Relaxed structures: WMo2Se6

Sheets with different numbers of layers were taken from layered WMo2Se6, stacked as in the bulk. Each sheet stands free in vacuum, and its atoms and in-plane lattice relaxed.

A sheet of WMo2Se6 (Cm), 1 layer, relaxed in PBE+D3(BJ) (VASP):
9
Lattice="8.6913 0 0 -0.6207 3.2254 0 0 0 16.3524" pbc="T T F"
Se 1.858 0.358 6.493
Se 7.453 1.434 6.498
Se 4.347 2.509 6.494
W 3.718 0.716 8.175
Mo 0.62 1.792 8.175
Mo 6.215 2.868 8.175
Se 1.858 0.358 9.857
Se 7.453 1.434 9.852
Se 4.347 2.509 9.856

A sheet of WMo2Se6 (Cm), 2 layers, relaxed in PBE+D3(BJ) (VASP):
18
Lattice="8.6904 0 0 -0.6206 3.2251 0 0 0 22.6873" pbc="T T F"
Se 1.858 0.358 6.475
Se 7.453 1.434 6.478
Se 4.347 2.509 6.475
W 3.718 0.716 8.154
Mo 0.62 1.792 8.155
Mo 6.215 2.868 8.154
Se 1.859 0.358 9.835
Se 7.452 1.434 9.831
Se 4.347 2.509 9.833
Se 3.724 0.717 12.853
Se 0.616 1.791 12.851
Se 6.21 2.867 12.855
Mo 5.592 1.076 14.529
W 2.475 2.149 14.53
Mo 8.068 3.225 14.529
Se 3.725 0.717 16.21
Se 0.615 1.791 16.211
Se 6.21 2.867 16.206
